Tetragonal HfNb5CrN7 from first principles

The starting structure is that of NbN (Fm-3m), with 1/7 of the Nb replaced by Cr and 1/7 of the Nb replaced by Hf in one ordered arrangement.

How was it computed?
VASP relaxed the cell in r2SCAN, with PBE PAW potentials (N, Cr, Nb_sv, Hf_pv), a 520 eV cutoff, Gaussian smearing of 0.1 eV. A copy was also relaxed with PBEsol (VASP) and the machine-learned potential MACE-MPA-0.

Computing times, on virtual CPUs of a shared Intel Xeon server
Method | k-points | One run
r2SCAN (VASP) | 10×10×10 | 11 min on 16 CPUs
PBEsol (VASP) | 10×10×10 | 6 min on 16 CPUs
OFR2 (VASP) | 10×10×10 | 5.2 min on 16 CPUs
MACE-MPA-0 | n/a | under 1 s on 1 CPU
One run is the wall time to compute the 14-atom cell from scratch, at fixed geometry with those k-points, plus any analysis of its bands, orbitals and charges, which differs between methods.

r2SCAN tends to overstate a metal's moments. The spins were started parallel, and another order may lie lower.

Where are the atoms?
The crystal is tetragonal (I4mm). Its primitive cell in fractional coordinates:
a, b, c = 3.089, 3.089, 15.793 Å; α, β, γ = 95.61°, 84.39°, 90°
N 0.0014 0.9986 0.9972
N 0.4232 0.5768 0.1537
N 0.8568 0.1432 0.2864
N 0.2917 0.7083 0.4167
N 0.7119 0.2881 0.5763
N 0.1476 0.8524 0.7047
N 0.5676 0.4324 0.8647
Cr 0.3571 0.6429 0.2859
Nb 0.9265 0.0735 0.147
Nb 0.7847 0.2153 0.4306
Nb 0.2206 0.7794 0.5589
Nb 0.6389 0.3611 0.7221
Nb 0.0759 0.9241 0.8482
Hf 0.4962 0.5038 0.0077

What does the calculation predict?
Property | Method and value
Formation energy (eV/atom) | r2SCAN gives −1.248, PBEsol gives −1.237, MACE-MPA-0 gives −1.005
Spin moment per atom (μB) | r2SCAN gives 0.21, PBEsol gives 0.14
Volume per atom (Å³) | r2SCAN gives 10.66, PBEsol gives 10.40, MACE-MPA-0 gives 10.92
Bulk modulus (GPa) | MACE-MPA-0 gives 276

It has no band gap in r2SCAN.

What is known of its stability?
At 0 K, MACE-MPA-0 finds it unstable, with imaginary vibration in a supercell of 56 atoms (down to 75i cm⁻¹).